Relaxed structures from a DFT study of interstitial Co in C (Fd-3m)

They can include metastable forms and reference structures, such as a clean host or a free molecule. Learned potentials proposed many of the starting structures, and made any amorphous part.

A periodic cell (C280Co, charge +1, net moment 2 μB), relaxed in r2SCAN:
281
Lattice="0 -7.1195 10.6792 -7.1195 -10.6792 0 10.6792 0 -7.1195" pbc="T T T"
C 4.005 -10.246 -6.663
C 9.348 -1.338 -6.673
C 3.114 -9.347 -5.781
C 4.893 -7.564 -5.778
C 6.677 -5.783 -5.777
C 8.458 -4.004 -5.78
C 8.459 -0.449 -5.786
C 2.226 -10.236 -4.895
C 4.004 -8.453 -4.894
C 5.785 -6.673 -4.891
C 7.567 -4.894 -4.89
C 5.786 -3.115 -4.892
C 9.349 -3.118 -4.894
C 7.571 -1.341 -4.895
C 3.114 -11.124 -4.009
C 1.338 -9.347 -4.004
C 4.894 -9.339 -4.009
C 3.114 -7.562 -4.004
C 6.675 -7.562 -4.004
C 4.894 -5.783 -4.003
C 6.674 -4.006 -4.004
C 4.897 -2.229 -4.003
C 8.454 -2.228 -4.01
C 6.687 -0.458 -4.006
C 2.217 -12.014 -3.126
C 0.448 -10.239 -3.116
C 4.002 -10.223 -3.126
C 2.223 -8.45 -3.116
C 5.783 -8.449 -3.118
C 0.449 -6.674 -3.114
C 4.004 -6.672 -3.115
C 7.566 -6.674 -3.114
C 2.226 -4.894 -3.114
C 5.785 -4.895 -3.114
C 4.006 -3.117 -3.114
C 7.562 -3.117 -3.119
C 5.79 -1.343 -3.115
C 3.097 -12.901 -2.244
C -2.217 -11.135 -2.224
C 1.33 -11.122 -2.228
C 4.89 -11.104 -2.245
C -0.438 -9.349 -2.224
C 3.109 -9.336 -2.229
C 1.335 -7.561 -2.224
C 4.893 -7.561 -2.227
C -0.438 -5.782 -2.223
C 3.115 -5.783 -2.225
C 6.674 -5.784 -2.226
C 1.338 -4.004 -2.224
C 4.895 -4.006 -2.225
C 8.448 -4.005 -2.232
C 3.117 -2.229 -2.223
C 6.675 -2.229 -2.226
C 2.207 -13.79 -1.35
C 3.942 -11.949 -1.389
C 0.439 -12.011 -1.338
C -1.333 -10.237 -1.335
C 2.202 -10.211 -1.338
C 5.778 -10.216 -1.348
C -3.11 -8.459 -1.335
C 7.564 -8.452 -1.336
C 0.441 -8.448 -1.334
C 4 -8.447 -1.338
C -1.323 -6.672 -1.328
C 2.225 -6.672 -1.335
C 5.784 -6.674 -1.337
C 0.449 -4.893 -1.333
C 4.006 -4.896 -1.336
C 7.563 -4.896 -1.337
C 2.228 -3.117 -1.334
C 5.785 -3.118 -1.336
C 4.008 -1.341 -1.333
C 3.085 -14.674 -0.458
C 1.323 -12.898 -0.448
C 4.642 -12.661 -0.381
C -4.002 -11.134 -0.439
C -0.448 -11.123 -0.445
C 3.068 -11.079 -0.447
C -2.222 -9.346 -0.444
C 1.321 -9.331 -0.445
C 4.887 -9.332 -0.447
C -3.989 -7.579 -0.414
C -0.443 -7.56 -0.441
C 3.112 -7.56 -0.447
C 6.673 -7.563 -0.447
C -2.208 -5.782 -0.426
C 1.337 -5.784 -0.445
C 4.896 -5.785 -0.448
C 8.451 -5.787 -0.447
C -0.44 -4.004 -0.443
C 3.117 -4.007 -0.446
C 6.674 -4.006 -0.447
C 1.338 -2.228 -0.443
C 4.896 -2.228 -0.445
C 0.442 -13.794 0.442
C 3.849 -13.724 0.438
C -1.336 -12.015 0.444
C -3.113 -10.237 0.446
C 0.433 -10.225 0.446
C 3.981 -10.204 0.449
C -1.335 -8.452 0.448
C 5.783 -8.451 0.444
C 2.216 -8.446 0.443
C 0.447 -6.673 0.447
C 4.006 -6.675 0.441
C 7.564 -6.678 0.443
C 2.228 -4.897 0.443
C 5.787 -4.898 0.441
C 9.336 -4.897 0.444
C 0.449 -3.117 0.446
C 4.008 -3.119 0.443
C 2.228 -1.342 0.448
C 2.191 -11.991 0.451
C 5.727 -11.868 0.453
C -4.894 -8.465 0.461
C -3.104 -6.675 0.462
C -1.324 -4.893 0.455
C 1.33 -14.684 1.336
C -4.001 -12.909 1.334
C -0.444 -12.904 1.33
C -5.783 -11.132 1.34
C -2.224 -11.125 1.334
C 1.316 -11.111 1.338
C -4.003 -9.35 1.342
C -0.451 -9.341 1.337
C 3.101 -9.33 1.336
C 6.673 -9.337 1.339
C -2.22 -7.564 1.344
C 1.333 -7.564 1.333
C 4.895 -7.564 1.332
C 8.452 -7.569 1.335
C -0.44 -5.785 1.34
C 3.118 -5.789 1.329
C 6.676 -5.788 1.331
C 10.22 -5.799 1.336
C 1.339 -4.008 1.333
C 4.9 -4.009 1.328
C -0.441 -2.228 1.335
C 3.056 -12.881 1.374
C 4.87 -11.067 1.374
C -1.325 -13.797 2.214
C 2.2 -13.791 2.246
C -6.673 -12.019 2.225
C -3.111 -12.017 2.222
C 0.437 -12.012 2.228
C 3.992 -12.003 2.241
C -4.894 -10.237 2.227
C -1.338 -10.234 2.227
C 2.217 -10.229 2.226
C 5.78 -10.21 2.247
C -3.114 -8.455 2.229
C 0.443 -8.454 2.226
C 4.003 -8.453 2.223
C 7.565 -8.454 2.226
C -1.331 -6.675 2.23
C 2.228 -6.684 2.216
C 5.789 -6.679 2.219
C 9.339 -6.684 2.226
C 0.451 -4.899 2.224
C 4.013 -4.902 2.214
C 7.567 -4.899 2.22
C 2.231 -3.121 2.22
C 3.964 -15.608 2.268
C 1.335 -16.467 3.114
C -0.434 -14.688 3.105
C 3.094 -14.685 3.136
C -5.781 -12.908 3.111
C -2.209 -12.908 3.099
C 1.322 -12.902 3.126
C 4.886 -12.897 3.139
C -4.004 -11.126 3.113
C -0.449 -11.123 3.117
C 3.107 -11.118 3.125
C 6.675 -11.105 3.135
C -2.226 -9.345 3.117
C 1.331 -9.345 3.116
C 4.893 -9.334 3.126
C 8.457 -9.343 3.117
C -0.444 -7.565 3.118
C 3.117 -7.574 3.107
C 6.677 -7.566 3.114
C -2.222 -5.785 3.118
C 1.341 -5.801 3.101
C 4.903 -5.793 3.105
C -0.441 -4.007 3.113
C 3.126 -4.016 3.099
C -1.312 -15.585 3.986
C 2.217 -15.577 4.015
C -3.083 -13.803 3.973
C 0.444 -13.795 4.007
C 3.995 -13.794 4.018
C -4.894 -12.016 3.997
C -1.334 -12.016 4.004
C 2.219 -12.012 4.012
C 5.785 -12.006 4.018
C -3.116 -10.235 4.005
C 0.442 -10.235 4.006
C 4.003 -10.231 4.011
C 7.568 -10.227 4.015
C -1.335 -8.455 4.007
C 2.225 -8.46 4.002
C 5.788 -8.454 4.008
C 0.449 -6.679 4.004
C 4.014 -6.697 3.988
C 7.571 -6.68 4.002
C -1.332 -4.894 4.005
C 2.235 -4.927 3.974
C 0.45 -3.117 3.998
C -0.432 -16.473 4.89
C -2.184 -14.7 4.864
C 1.332 -14.685 4.9
C -3.977 -12.912 4.856
C -0.439 -12.905 4.892
C 3.11 -12.902 4.903
C -2.227 -11.125 4.896
C 1.334 -11.122 4.898
C 4.893 -11.12 4.902
C -4.007 -9.336 4.888
C -0.446 -9.346 4.896
C 3.114 -9.346 4.897
C 6.677 -9.343 4.899
C -2.225 -7.564 4.895
C 1.336 -7.574 4.89
C 4.903 -7.575 4.894
C -0.442 -5.784 4.896
C 3.131 -5.824 4.866
C 1.348 -4.034 4.858
C -4.747 -13.936 5.611
C -3.026 -15.664 5.731
C 0.45 -15.578 5.785
C -1.316 -13.799 5.773
C 2.223 -13.793 5.789
C -3.117 -12.019 5.784
C 0.447 -12.013 5.785
C 4.003 -12.013 5.789
C -1.335 -10.235 5.786
C 2.225 -10.235 5.787
C 0.445 -8.459 5.785
C 4.009 -8.462 5.784
C -1.334 -6.676 5.785
C 2.231 -6.695 5.774
C 5.81 -6.699 5.782
C 0.453 -4.893 5.785
C -3.861 -14.801 6.5
C -2.183 -16.505 6.667
C -0.435 -14.688 6.673
C -2.192 -12.892 6.664
C 1.336 -12.902 6.676
C -4.015 -11.096 6.665
C -0.438 -11.118 6.676
C 3.115 -11.124 6.677
C -2.225 -9.342 6.674
C 1.337 -9.345 6.676
C -0.45 -7.572 6.674
C 3.121 -7.576 6.673
C 1.325 -5.818 6.668
Co -4.94 -13.768 7.401
C -3.098 -17.375 7.562
C -4.914 -15.695 7.582
C -1.316 -15.589 7.561
C -2.999 -13.783 7.561
C -1.319 -12.002 7.565
C -3.114 -10.225 7.565
C 0.45 -10.232 7.566
C -1.336 -8.457 7.565
C 2.228 -8.46 7.565
C 0.435 -6.693 7.565
C -3.988 -16.495 8.461
C -2.198 -14.698 8.457
C -2.212 -11.109 8.456
C -0.441 -9.343 8.455
C 1.336 -7.573 8.457
C -5.826 -14.791 8.568
C -3.918 -12.849 8.556
C -1.327 -10.228 9.347
C 0.448 -8.458 9.347
C -4.892 -17.371 9.355
C -4.885 -13.806 9.438
C -3.082 -11.977 9.384
C -0.443 -7.57 10.236
C -5.786 -16.485 10.256

A periodic cell (C280Co, charge -1), relaxed in r2SCAN:
281
Lattice="0 -7.1195 10.6792 -7.1195 -10.6792 0 10.6792 0 -7.1195" pbc="T T T"
C 3.993 -10.229 -6.678
C 9.34 -1.337 -6.675
C 3.11 -9.341 -5.786
C 4.891 -7.559 -5.787
C 6.671 -5.784 -5.786
C 8.448 -4.008 -5.786
C 8.454 -0.448 -5.784
C 2.225 -10.237 -4.894
C 3.996 -8.445 -4.895
C 5.782 -6.673 -4.896
C 7.561 -4.897 -4.895
C 5.786 -3.116 -4.894
C 9.339 -3.121 -4.896
C 7.566 -1.337 -4.894
C 3.114 -11.132 -4.008
C 1.338 -9.347 -4.003
C 4.878 -9.331 -4.013
C 3.115 -7.56 -4.002
C 6.67 -7.564 -4.007
C 4.896 -5.784 -4.004
C 6.675 -4.006 -4.006
C 4.898 -2.225 -4.004
C 8.456 -2.229 -4.007
C 6.678 -0.447 -4.004
C 2.223 -12.019 -3.113
C 0.448 -10.236 -3.113
C 4.005 -10.24 -3.121
C 2.228 -8.456 -3.114
C 5.779 -8.453 -3.119
C 0.46 -6.675 -3.1
C 4.007 -6.674 -3.113
C 7.558 -6.676 -3.115
C 2.234 -4.893 -3.106
C 5.786 -4.895 -3.115
C 4.009 -3.113 -3.114
C 7.569 -3.116 -3.119
C 5.79 -1.334 -3.117
C 3.099 -12.912 -2.209
C -2.221 -11.118 -2.231
C 1.338 -11.126 -2.225
C 4.9 -11.133 -2.233
C 3.117 -9.352 -2.23
C -0.44 -9.345 -2.223
C 1.343 -7.566 -2.218
C 4.895 -7.565 -2.226
C -0.44 -5.781 -2.22
C 3.122 -5.783 -2.22
C 6.672 -5.785 -2.223
C 1.334 -4.001 -2.227
C 4.901 -4.002 -2.227
C 8.45 -4.008 -2.221
C 3.115 -2.221 -2.23
C 6.687 -2.225 -2.234
C 5.806 -3.108 -1.353
C 4.01 -1.319 -1.355
C 2.216 -13.796 -1.324
C 0.45 -12.014 -1.335
C 4.006 -12.018 -1.336
C -1.331 -10.23 -1.336
C 2.228 -10.238 -1.336
C 5.786 -10.236 -1.339
C 0.449 -8.456 -1.333
C 4.005 -8.463 -1.342
C 7.559 -8.453 -1.337
C -3.114 -8.439 -1.348
C -1.333 -6.671 -1.335
C 2.229 -6.678 -1.335
C 5.782 -6.675 -1.335
C 0.444 -4.894 -1.336
C 4.008 -4.89 -1.334
C 7.562 -4.895 -1.331
C 2.216 -3.109 -1.343
C -4.018 -11.082 -0.491
C -2.226 -9.322 -0.464
C -4.009 -7.556 -0.452
C 3.118 -7.577 -0.455
C -0.459 -4.005 -0.455
C 3.113 -3.988 -0.456
C 1.306 -2.219 -0.472
C 4.929 -2.212 -0.489
C 3.109 -14.687 -0.438
C 1.333 -12.906 -0.438
C 4.898 -12.904 -0.445
C -0.437 -11.123 -0.444
C 3.118 -11.127 -0.445
C 1.339 -9.347 -0.445
C 4.896 -9.347 -0.449
C -0.444 -7.562 -0.446
C 6.671 -7.564 -0.444
C -2.229 -5.784 -0.447
C 1.336 -5.785 -0.449
C 4.893 -5.786 -0.445
C 8.45 -5.786 -0.441
C 6.677 -4.002 -0.443
C 4.004 -13.792 0.446
C -1.323 -12.007 0.446
C 2.227 -12.014 0.447
C 5.786 -12.009 0.446
C -3.11 -10.195 0.41
C 0.451 -10.232 0.445
C 4.007 -10.236 0.443
C 2.226 -8.46 0.442
C 5.783 -8.456 0.445
C -4.9 -8.445 0.437
C -1.334 -8.448 0.44
C -3.12 -6.673 0.441
C 0.442 -6.677 0.444
C 3.999 -6.696 0.427
C 7.56 -6.676 0.449
C -1.344 -4.899 0.442
C 2.219 -4.896 0.436
C 5.785 -4.895 0.448
C 9.341 -4.895 0.45
C 0.423 -3.121 0.425
C 4.027 -3.056 0.355
C 2.168 -1.295 0.375
C 0.446 -13.793 0.455
C -3.93 -12.683 1.08
C 1.338 -14.688 1.342
C 3.116 -12.902 1.337
C -5.806 -11.117 1.324
C -2.196 -11.069 1.309
C 1.343 -11.12 1.339
C 4.895 -11.123 1.336
C -4.014 -9.329 1.321
C -0.437 -9.335 1.334
C 3.118 -9.346 1.334
C 6.674 -9.34 1.339
C -2.233 -7.566 1.331
C 1.33 -7.573 1.333
C 4.893 -7.569 1.332
C 8.452 -7.563 1.337
C -0.468 -5.803 1.335
C 3.103 -5.831 1.303
C 6.675 -5.787 1.341
C 10.232 -5.784 1.336
C 1.277 -4.033 1.305
C 4.901 -4.01 1.332
C -0.453 -2.232 1.329
C -0.431 -12.901 1.356
C -3.209 -11.816 2.05
C 4.002 -15.569 2.224
C 2.228 -13.792 2.228
C -6.681 -12.029 2.224
C 0.459 -12.003 2.234
C 4.006 -12.012 2.226
C -4.927 -10.205 2.215
C -1.317 -10.215 2.22
C 2.231 -10.231 2.227
C 5.784 -10.233 2.226
C -3.121 -8.452 2.218
C 0.445 -8.454 2.223
C 4.005 -8.458 2.226
C 7.561 -8.452 2.228
C -1.351 -6.687 2.223
C 2.21 -6.697 2.222
C 5.78 -6.678 2.228
C 9.345 -6.678 2.227
C 3.947 -4.987 2.206
C 0.404 -4.93 2.219
C 7.583 -4.913 2.236
C -1.242 -13.814 2.286
C 2.024 -3.292 2.319
Co -3.365 -13.547 2.475
C 2.891 -4.262 3.04
C 1.344 -16.473 3.118
C -0.398 -14.717 3.131
C 3.115 -14.681 3.116
C -5.831 -12.947 3.14
C 1.345 -12.901 3.123
C 4.894 -12.901 3.114
C -4.033 -11.081 3.073
C -0.417 -11.095 3.123
C 3.119 -11.122 3.118
C 6.672 -11.123 3.115
C -2.227 -9.342 3.109
C 1.343 -9.337 3.118
C 4.896 -9.345 3.117
C 8.45 -9.344 3.114
C -0.461 -7.578 3.117
C 3.113 -7.571 3.118
C 6.673 -7.565 3.118
C -2.234 -5.791 3.116
C 1.292 -5.831 3.129
C 4.879 -5.798 3.12
C -0.463 -4.018 3.119
C -1.969 -12.977 3.337
C -1.333 -15.584 4.015
C 2.228 -15.574 4.009
C 0.469 -13.796 4.025
C 4.005 -13.79 4.005
C -4.881 -12.03 3.989
C -1.264 -11.956 4.046
C 2.232 -12.01 4.011
C 5.784 -12.013 4.005
C -3.119 -10.231 3.991
C 0.462 -10.219 4.008
C 4.007 -10.233 4.007
C 7.562 -10.235 4.004
C -1.344 -8.459 4.004
C 2.228 -8.455 4.009
C 5.785 -8.456 4.008
C 0.421 -6.7 4.008
C 4 -6.685 4.017
C 7.567 -6.679 4.009
C -1.346 -4.902 4.008
C 0.412 -3.125 4.034
C 2.183 -4.966 4.062
C -2.938 -13.698 4.204
C -0.443 -16.469 4.899
C 1.347 -14.683 4.906
C -3.965 -12.877 4.938
C -0.398 -12.889 4.938
C 3.119 -12.901 4.899
C -2.216 -11.103 4.903
C 1.347 -11.117 4.903
C 4.896 -11.123 4.896
C -4.007 -9.344 4.889
C -0.444 -9.339 4.898
C 3.118 -9.344 4.899
C 6.675 -9.345 4.896
C -2.231 -7.565 4.895
C 1.329 -7.573 4.901
C 4.895 -7.569 4.9
C -0.455 -5.791 4.898
C 3.108 -5.811 4.924
C 1.324 -4.015 4.914
C -2.197 -14.712 4.952
C -3.109 -15.591 5.805
C 0.452 -15.574 5.792
C -4.884 -13.791 5.787
C -1.299 -13.799 5.825
C 2.232 -13.791 5.794
C -3.107 -11.983 5.814
C 0.472 -12.01 5.809
C 4.008 -12.012 5.787
C -1.334 -10.222 5.791
C 2.232 -10.232 5.789
C 0.443 -8.455 5.788
C 4.007 -8.457 5.789
C -1.342 -6.675 5.787
C 2.223 -6.69 5.8
C 5.788 -6.678 5.789
C 0.436 -4.897 5.795
C -2.222 -16.47 6.685
C -4.001 -14.682 6.676
C -0.424 -14.682 6.697
C -2.213 -12.896 6.689
C 1.352 -12.899 6.692
C -4 -11.107 6.687
C -0.441 -11.12 6.681
C 3.12 -11.122 6.679
C -2.228 -9.336 6.676
C 1.335 -9.344 6.677
C -0.45 -7.562 6.675
C 3.114 -7.57 6.682
C 1.331 -5.786 6.678
C -3.111 -17.353 7.565
C -4.895 -15.565 7.559
C -1.328 -15.574 7.572
C -3.11 -13.788 7.566
C -1.33 -12.01 7.572
C -3.117 -10.224 7.572
C 0.443 -10.231 7.565
C -1.342 -8.451 7.562
C 2.224 -8.455 7.565
C 0.441 -6.673 7.563
C -4.007 -16.448 8.441
C -0.455 -9.34 8.447
C 1.329 -7.559 8.446
C -5.787 -14.679 8.453
C -2.222 -14.676 8.452
C -4.005 -12.9 8.453
C -2.228 -11.12 8.455
C -4.898 -17.33 9.319
C -4.897 -13.788 9.341
C -3.118 -12.013 9.344
C -1.344 -10.234 9.34
C 0.43 -8.453 9.329
C -5.789 -16.456 10.227
C -0.451 -7.565 10.23

A periodic cell (C280Co, net moment 1 μB), relaxed in r2SCAN:
281
Lattice="0 -7.1195 10.6792 -7.1195 -10.6792 0 10.6792 0 -7.1195" pbc="T T T"
C 4 -10.235 -6.668
C 9.333 -1.341 -6.659
C 3.112 -9.344 -5.78
C 4.894 -7.565 -5.783
C 6.67 -5.788 -5.785
C 8.45 -4.01 -5.782
C 8.448 -0.447 -5.775
C 2.222 -10.234 -4.891
C 4.004 -8.456 -4.893
C 5.784 -6.679 -4.893
C 7.563 -4.901 -4.894
C 5.789 -3.126 -4.888
C 9.338 -3.115 -4.893
C 7.56 -1.337 -4.888
C 3.112 -11.12 -4.005
C 1.335 -9.344 -4.001
C 4.894 -9.344 -4.005
C 3.116 -7.567 -4.002
C 6.674 -7.568 -4.004
C 4.898 -5.791 -4.001
C 6.678 -4.014 -4.002
C 4.91 -2.246 -3.996
C 8.451 -2.225 -4.002
C 6.674 -0.447 -3.999
C 2.222 -12.01 -3.115
C 0.444 -10.234 -3.112
C 4.004 -10.232 -3.115
C 2.226 -8.456 -3.112
C 5.785 -8.458 -3.114
C 0.446 -6.68 -3.11
C 4.008 -6.681 -3.111
C 7.566 -6.681 -3.114
C 2.228 -4.91 -3.104
C 5.792 -4.906 -3.11
C 4.021 -3.143 -3.097
C 7.564 -3.118 -3.112
C 5.789 -1.341 -3.107
C 3.112 -12.894 -2.231
C -2.209 -11.129 -2.204
C 1.334 -11.122 -2.224
C 4.893 -11.121 -2.228
C -0.444 -9.346 -2.222
C 3.115 -9.345 -2.224
C 1.336 -7.568 -2.221
C 4.898 -7.569 -2.223
C -0.448 -5.796 -2.218
C 3.12 -5.795 -2.219
C 6.68 -5.792 -2.223
C 1.334 -4.041 -2.194
C 4.907 -4.022 -2.218
C 8.452 -4.003 -2.225
C 3.141 -2.293 -2.156
C 6.679 -2.227 -2.221
C 2.217 -13.783 -1.338
C 0.446 -12.012 -1.331
C 4.003 -12.01 -1.339
C -1.328 -10.237 -1.325
C 2.225 -10.234 -1.334
C 5.782 -10.237 -1.336
C -3.125 -8.461 -1.344
C 0.445 -8.457 -1.333
C 4.007 -8.458 -1.334
C 7.561 -8.464 -1.332
C -1.34 -6.683 -1.334
C 2.228 -6.682 -1.331
C 5.79 -6.681 -1.334
C 0.443 -4.917 -1.318
C 4.013 -4.907 -1.328
C 7.567 -4.898 -1.334
C 2.231 -3.156 -1.295
C 5.792 -3.12 -1.33
C 4.021 -1.349 -1.309
C 3.102 -14.667 -0.455
C 4.893 -12.899 -0.451
C -4.012 -7.568 -0.452
C 1.334 -12.898 -0.445
C -4.001 -11.127 -0.437
C -0.439 -11.122 -0.438
C 3.115 -11.122 -0.445
C -2.229 -9.347 -0.447
C 1.337 -9.344 -0.443
C 4.895 -9.347 -0.445
C -0.447 -7.569 -0.444
C 3.119 -7.568 -0.444
C 6.677 -7.571 -0.445
C -2.231 -5.791 -0.445
C 1.336 -5.798 -0.436
C 4.903 -5.791 -0.444
C 8.455 -5.787 -0.443
C -0.451 -4.019 -0.435
C 3.122 -4.026 -0.426
C 6.681 -4.006 -0.444
C 1.333 -2.252 -0.415
C 4.908 -2.229 -0.432
C 0.449 -13.793 0.446
C 4.001 -13.79 0.437
C 2.226 -12.01 0.446
C 5.779 -12.016 0.444
C -3.113 -10.235 0.448
C 0.449 -10.233 0.449
C 4.005 -10.235 0.445
C -4.898 -8.454 0.445
C -1.338 -8.456 0.443
C 2.228 -8.455 0.445
C 5.788 -8.459 0.443
C -3.122 -6.68 0.44
C 0.444 -6.681 0.447
C 4.013 -6.678 0.442
C 7.565 -6.68 0.448
C -1.342 -4.903 0.447
C 5.793 -4.896 0.443
C 9.342 -4.893 0.443
C 4.014 -3.118 0.45
C 2.226 -1.335 0.45
C -1.325 -12.014 0.452
C 2.23 -4.904 0.451
C 0.442 -3.126 0.456
C 1.338 -14.683 1.334
C -3.998 -12.894 1.329
C -0.436 -12.902 1.338
C 3.115 -12.901 1.334
C -5.786 -11.121 1.335
C -2.219 -11.121 1.336
C 1.339 -11.12 1.338
C 4.891 -11.125 1.337
C 6.667 -9.351 1.341
C -4.006 -9.343 1.334
C -0.444 -9.343 1.334
C 3.119 -9.342 1.334
C -2.232 -7.566 1.329
C 1.338 -7.564 1.333
C 4.907 -7.566 1.327
C -0.449 -5.786 1.33
C 3.124 -5.785 1.329
C 6.684 -5.786 1.331
C 1.335 -4 1.329
C 4.907 -4.003 1.331
C -0.45 -2.228 1.341
C 8.43 -7.577 1.36
C 10.207 -5.779 1.367
C 4.005 -15.573 2.225
C -1.325 -13.791 2.224
C 2.229 -13.793 2.224
C -6.678 -12.006 2.22
C -3.108 -12.007 2.223
C 0.452 -12.013 2.226
C 4.002 -12.013 2.226
C -4.895 -10.232 2.224
C -1.33 -10.232 2.226
C 2.227 -10.228 2.229
C 5.779 -10.238 2.23
C -3.117 -8.456 2.223
C 0.444 -8.451 2.223
C 7.55 -8.463 2.241
C 4.019 -8.45 2.213
C -1.345 -6.677 2.215
C 2.234 -6.665 2.209
C 5.801 -6.673 2.214
C 0.444 -4.879 2.204
C 4.02 -4.886 2.211
C 7.57 -4.894 2.225
C 2.23 -3.093 2.205
C 9.317 -6.679 2.256
C 1.323 -16.466 3.131
C -0.433 -14.679 3.112
C 3.116 -14.683 3.116
C -5.785 -12.885 3.098
C -2.214 -12.894 3.11
C 1.341 -12.903 3.115
C 4.892 -12.906 3.113
C -4.003 -11.119 3.111
C -0.438 -11.122 3.114
C 3.114 -11.12 3.12
C 6.669 -11.129 3.119
C 8.445 -9.353 3.127
C -2.225 -9.344 3.114
C 1.338 -9.329 3.117
C 4.892 -9.343 3.119
C -0.457 -7.558 3.098
C 3.146 -7.552 3.087
C 6.67 -7.567 3.124
C -2.228 -5.788 3.112
C 4.927 -5.777 3.091
C 1.335 -5.745 3.068
C -0.447 -3.998 3.107
C 3.129 -3.966 3.077
C 0.419 -6.636 3.94
C 2.247 -4.827 3.937
C -1.317 -15.564 3.998
C 2.224 -15.574 4.009
C -3.102 -13.776 3.993
C 0.454 -13.792 4.005
C 4.005 -13.795 4.006
C -4.894 -12.005 3.997
C -1.328 -12.011 4.004
C 2.228 -12.016 4.007
C 5.779 -12.017 4.006
C -3.115 -10.235 4.004
C 0.451 -10.235 4.006
C 3.997 -10.228 4.013
C 7.558 -10.24 4.012
C -1.336 -8.455 4.003
C 5.781 -8.456 4.013
C 2.247 -8.414 3.976
C 4.054 -6.655 3.967
C 7.557 -6.676 4.017
C -1.342 -4.892 4
C 0.444 -3.087 3.98
C 1.429 -7.376 4.706
C 3.239 -5.685 4.794
C 1.333 -3.954 4.848
C -0.444 -16.461 4.899
C -2.193 -14.657 4.887
C 1.339 -14.683 4.898
C -4.002 -12.893 4.885
C -0.433 -12.899 4.895
C 3.117 -12.907 4.898
C -2.233 -11.135 4.895
C 1.338 -11.131 4.896
C 4.891 -11.126 4.9
C -0.468 -9.375 4.89
C -4.006 -9.348 4.895
C 3.104 -9.327 4.907
C 6.671 -9.348 4.902
C -2.226 -7.571 4.895
C 4.898 -7.559 4.898
C -0.45 -5.775 4.883
C 2.214 -6.347 5.456
C 0.419 -4.827 5.74
C 0.448 -15.574 5.788
C -3.067 -15.534 5.764
C -4.89 -13.774 5.767
C -1.318 -13.782 5.781
C 2.228 -13.796 5.789
C -3.118 -12.017 5.783
C 0.449 -12.019 5.789
C 4.007 -12.021 5.79
C -1.357 -10.264 5.79
C 2.221 -10.252 5.793
C 4.016 -8.468 5.802
C -1.341 -6.684 5.792
C 5.787 -6.674 5.789
C 0.309 -8.625 5.876
Co 1.432 -7.396 6.527
C 1.434 -5.587 6.475
C -2.22 -16.463 6.67
C -3.976 -14.653 6.658
C -0.441 -14.684 6.676
C -2.219 -12.901 6.674
C 1.337 -12.911 6.68
C -4.013 -11.131 6.675
C -0.452 -11.146 6.688
C 3.121 -11.138 6.684
C 1.314 -9.453 6.721
C -2.249 -9.371 6.686
C -0.548 -7.616 6.725
C 3.214 -7.686 6.797
C -4.875 -15.541 7.518
C -3.103 -17.368 7.578
C -1.334 -15.576 7.565
C -3.105 -13.784 7.557
C -1.339 -12.025 7.571
C -3.13 -10.251 7.571
C 0.436 -10.291 7.61
C -1.389 -8.498 7.605
C 2.294 -8.573 7.679
C 0.297 -6.772 7.745
C -4.019 -16.473 8.434
C -5.786 -14.685 8.436
C -2.229 -14.688 8.451
C -4.008 -12.906 8.451
C -2.233 -11.136 8.461
C -0.457 -9.374 8.484
C 1.307 -7.609 8.566
C -4.9 -13.798 9.337
C -3.122 -12.021 9.347
C -4.903 -17.358 9.359
C -1.346 -10.252 9.361
C 0.432 -8.499 9.401
C -5.789 -16.461 10.24
C -0.46 -7.575 10.26
